Computed properties of Hf3CN2 (Immm)

Hf3CN2 was modelled from Ti3CN2 (Immm; itself made from TiN by substitution) by replacing Ti by Hf.

How was it computed?
Structure relaxed by PBEsol in the program VASP. Relaxed separately: the machine-learned potential PET-OMat-S.

Computing times, on virtual CPUs of a shared server
Method | k-points | One run
PBEsol (VASP) | 12×12×12 | 2.7 min on 4 CPUs
SCAN (VASP) | 12×12×12 | 11 min on 4 CPUs
PET-OMat-S | n/a | under 1 s on 1 CPU
One run is the wall time to compute the 6-atom cell from scratch, at fixed geometry with those k-points, plus any analysis of its bands, orbitals and charges, which differs between methods.

The density of states is a broadened average over interpolated bands, and can be 20% or more from the value at the Fermi level itself. The formation energy's elemental references include diamond-cubic C.

What does the calculation predict?
Formation energy (eV/atom): PBEsol gives −1.720, PET-OMat-S gives −1.592
Volume per atom (Å³): PBEsol gives 11.63, PET-OMat-S gives 11.97
Bulk modulus (GPa): PET-OMat-S gives 248
Density of states at E_F (states/eV per atom): PBEsol gives 0.25

It has no band gap in PBEsol, and the states at the Fermi level are mainly Hf d.

What is known of its stability?
At 0 K, PET-OMat-S finds no imaginary vibration in a supercell of 24 atoms.

Where are the atoms?
The crystal is orthorhombic (Immm). Its primitive cell in POSCAR format:
Hf3CN2
1.0
-3.2067 0 0
0 4.522 0
1.6034 -2.261 -4.811
C N Hf
1 2 3
Direct
0.5 0 0
0.834 0.334 0.668
0.166 0.666 0.332
0.1643 0.1643 0.3287
0.8357 0.8357 0.6713
0.5 0.5 0